Relaxed structures: Nb3Au2

The outermost plane of Au on both faces of a (001) film of Nb3Au2 was replaced by Zn, Cd or Hg. The film has 5 atoms in its cell. They relaxed, at the in-plane lattice that an earlier step gave it.

A (001) film of Nb3Au2, about 8 Å thick, relaxed in PBEsol (VASP):
5
Lattice="3.3709 0 0 0 3.3709 0 0 0 19.0471" pbc="T T F"
Au 1.685 1.685 6.514
Nb 0 0 8.032
Nb 1.685 1.685 9.524
Nb 0 0 11.015
Au 1.685 1.685 12.533

A (001) film of Nb3Au2, about 8 Å thick, with Zn for the outermost Au, relaxed in PBEsol (VASP):
5
Lattice="3.3709 0 0 0 3.3709 0 0 0 19.01" pbc="T T F"
Zn 1.685 1.685 6.607
Nb 0 0 8.029
Nb 1.685 1.685 9.505
Nb 0 0 10.981
Zn 1.685 1.685 12.403

A (001) film of Nb3Au2, about 8 Å thick, with Cd for the outermost Au, relaxed in PBEsol (VASP):
5
Lattice="3.3709 0 0 0 3.3709 0 0 0 19.01" pbc="T T F"
Cd 1.685 1.685 6.284
Nb 0 0 8.056
Nb 1.685 1.685 9.505
Nb 0 0 10.954
Cd 1.685 1.685 12.726

A (001) film of Nb3Au2, about 8 Å thick, with Hg for the outermost Au, relaxed in PBEsol (VASP):
5
Lattice="3.3709 0 0 0 3.3709 0 0 0 19.01" pbc="T T F"
Hg 1.685 1.685 6.293
Nb 0 0 8.043
Nb 1.685 1.685 9.505
Nb 0 0 10.967
Hg 1.685 1.685 12.717
